Relaxed structures: FeCoNi2B2

Shear strain was applied to FeCoNi2B2 between [100] and [010]. The strain is the decrease of the right angle between them, in hundredths of a radian. Indices refer to the conventional cell of the ordered crystal (Fmm2). Only the atoms relaxed in the strained cells.

FeCoNi2B2 (Fmm2), +0.75% shear strain between [100] and [010], spin-polarized, relaxed in PBE (VASP):
{"group": "C2", "cell": {"a": 4.206, "b": 7.044, "c": 4.141, "beta": 120.09}, "sites": [["B", "2b", 0, 0.2512, 0.5], ["B", "2b", 0, 0.7515, 0.5], ["Co", "2a", 0, 0.331, 0], ["Fe", "2a", 0, 0.6652, 0], ["Ni", "4c", 0.1689, 0.0005, 0.3363]]}

FeCoNi2B2 (Fmm2), +1.5% shear strain between [100] and [010], spin-polarized, relaxed in PBE (VASP):
{"group": "C2", "cell": {"a": 4.206, "b": 7.044, "c": 4.128, "beta": 119.77}, "sites": [["B", "2b", 0, 0.2511, 0.5], ["B", "2b", 0, 0.7517, 0.5], ["Co", "2a", 0, 0.331, 0], ["Fe", "2a", 0, 0.6652, 0], ["Ni", "4c", 0.1696, 0.0005, 0.3363]]}

FeCoNi2B2 (Fmm2), +2.25% shear strain between [100] and [010], spin-polarized, relaxed in PBE (VASP):
{"group": "C2", "cell": {"a": 4.206, "b": 7.044, "c": 4.114, "beta": 119.45}, "sites": [["B", "2b", 0, 0.2509, 0.5], ["B", "2b", 0, 0.7519, 0.5], ["Co", "2a", 0, 0.3309, 0], ["Fe", "2a", 0, 0.6652, 0], ["Ni", "4c", 0.1704, 0.0005, 0.3363]]}
